Relaxed structures: Zn2PBr

One point defect at a time was put into Zn2PBr: Zn vacancy (3-fold site); Br vacancy; P-on-Br antisite. The perfect cell has 28 atoms. Its lattice was held, and the atoms relaxed.

Zn2PBr (R3m), relaxed in PBEsol (VASP):
{"group": "R3m", "cell": {"a": 3.967, "c": 20.447}, "sites": [["Br", "3a", 0, 0, 0.1261], ["P", "3a", 0, 0, 0.6314], ["Zn", "3a", 0, 0, 0.5216], ["Zn", "3a", 0, 0, 0.9708]]}

A neutral Zn vacancy (3-fold site) in Zn2PBr (R3m), 28-atom cell, spin-polarized, relaxed in PBEsol (VASP):
{"group": "R3", "cell": {"a": 10.495, "c": 20.447}, "sites": [["Br", "3a", 0, 0, 0.1253], ["Br", "9b", 0.0481, 0.8082, 0.7922], ["Br", "9b", 0.1417, 0.4291, 0.1266], ["P", "3a", 0, 0, 0.6304], ["P", "9b", 0.0522, 0.8111, 0.2972], ["P", "9b", 0.161, 0.4528, 0.633], ["Zn", "3a", 0, 0, 0.5199], ["Zn", "9b", 0.0483, 0.8124, 0.187], ["Zn", "9b", 0.0581, 0.8116, 0.637], ["Zn", "9b", 0.1393, 0.4191, 0.9707], ["Zn", "9b", 0.148, 0.4349, 0.5239]]}

A neutral Br vacancy in Zn2PBr (R3m), 28-atom cell, spin-polarized, relaxed in PBEsol (VASP):
27
Lattice="5.9503 -1.1451 -6.8156 -1.9834 5.7256 -6.8156 3.9668 4.5805 6.8156" pbc="T T T"
Zn 4.345 6.317 -9.703
Zn 3.233 4.11 -9.462
P 1.983 3.441 -7.67
P 5.909 3.413 -7.513
P 3.945 6.85 -7.493
Zn 1.937 5.725 -7.332
Zn 3.923 2.267 -7.217
Zn 5.931 5.694 -7.158
Br 3.782 2.214 -4.255
Br 5.882 5.537 -4.273
Br 1.854 5.748 -4.195
Zn 3.949 4.424 -3.089
Zn 1.824 1.138 -3.039
Zn 7.797 4.659 -2.963
Zn -0.236 4.912 -2.968
Zn 1.961 8.09 -3
P 1.933 1.132 -0.765
P 3.917 4.574 -0.832
Zn 3.956 6.873 -0.77
P 7.885 4.554 -0.7
P 1.949 7.995 -0.731
Zn 1.948 3.42 -0.586
Zn 5.886 3.426 -0.532
Br 5.679 3.553 2.515
Br 1.864 3.329 2.636
Br 3.787 6.978 2.654
Zn 3.926 4.563 6.224

A neutral P-on-Br antisite in Zn2PBr (R3m), 28-atom cell, relaxed in PBEsol (VASP):
{"group": "R3", "cell": {"a": 10.495, "c": 20.447}, "sites": [["Br", "9b", 0.0479, 0.814, 0.793], ["Br", "9b", 0.1375, 0.4344, 0.1265], ["P", "3a", 0, 0, 0.1183], ["P", "3a", 0, 0, 0.6277], ["P", "9b", 0.0481, 0.8084, 0.2933], ["P", "9b", 0.1457, 0.434, 0.6302], ["Zn", "3a", 0, 0, 0.0019], ["Zn", "3a", 0, 0, 0.5164], ["Zn", "9b", 0.0384, 0.8448, 0.1832], ["Zn", "9b", 0.0503, 0.81, 0.6398], ["Zn", "9b", 0.143, 0.4288, 0.9767], ["Zn", "9b", 0.1498, 0.4342, 0.5192]]}
